Hexagonal Fe3PbGe2 from first principles

This crystal was modelled from FeSn (P6/mmm) by replacing 33.3% of the Sn by Pb in an ordered pattern, then replacing Sn by Ge.

How was it computed?
The DFT code relaxed the cell in r2SCAN, with the DFT code's soft PAW datasets, plane waves to 500 eV, Gaussian smearing of 0.1 eV. A copy was also relaxed with the hybrid HSE06 and PBEsol.

Computing times, on virtual CPUs of a shared AMD EPYC server
Method | k-points | One run
r2SCAN | 8×8×8 | 1.7 min on 1 CPU
PBEsol | 8×8×8 | 57 s on 1 CPU
r2SCAN+rVV10 | 8×8×8 | 70 s on 1 CPU
HSE06 | 7×7×7 | 2.5 min on 8 CPUs
PBEsol+DMFT (w2dynamics) | 10×10×10 | not given
One run is the wall time to compute the 6-atom cell from scratch, at fixed geometry with those k-points, plus any analysis of its bands, orbitals and charges, which differs between methods. DMFT's k-points and times are for primitive cells, which can have fewer atoms, and one run covers its bands and all the iterations of its loop.

r2SCAN tends to overstate a metal's moments. HSE06 tends to make a metal's bands too wide and its moments too large, so a GGA is often nearer to measurement. Bulk Fe3PbGe2 was computed with parallel spins. At its relaxed geometry under PBEsol, the lower of two antiparallel starts ends within 15 meV per magnetic atom, so the true order is left open. That test may not hold for r2SCAN, which finds much larger moments.

Where are the atoms?
data_Fe3PbGe2
_symmetry_space_group_name_H-M 'P-6m2'
_symmetry_Int_Tables_number 187
_cell_length_a 5.111
_cell_length_b 5.111
_cell_length_c 4.463
_cell_angle_alpha 90
_cell_angle_beta 90
_cell_angle_gamma 120
loop_
_atom_site_label
_atom_site_fract_x
_atom_site_fract_y
_atom_site_fract_z
Fe1 0.0153 0.5076 0
Ge1 0 0 0
Pb1 0.6667 0.3333 0.5
Ge2 0.3333 0.6667 0.5

What is known of its stability?
At 0 K, r2SCAN finds no imaginary vibration at the zone centre. In r2SCAN it is unstable against its elements.

What does the calculation predict?
Property | Method and value
Formation energy (eV/atom) | r2SCAN gives 0.171, HSE06 gives 0.128, PBEsol gives 0.080
Spin moment per atom (μB) | r2SCAN gives 1.23, HSE06 gives 1.39, PBEsol gives 0.76
Volume per atom (Å³) | r2SCAN gives 16.83, HSE06 gives 17.76, PBEsol gives 15.55
Bulk modulus (GPa) | PBEsol gives 136

It has no band gap in r2SCAN, and the states at the Fermi level are mainly Fe d and Ge p. It has none in HSE06 either. The machine-learned potential MACE-MPA-0 disagrees on the bulk modulus, giving 94 GPa. Dynamical mean-field theory (PBEsol+DMFT in w2dynamics; U = 6.6 eV and J = 0.82 eV on Fe d) describes the paramagnet at 600 K. Such results depend on U and J. The paramagnet is a metal whose quasiparticles are damped, so its mass enhancement is rough. It has a mass enhancement of 3.9 and unscreened d moments of up to 1.6 μB.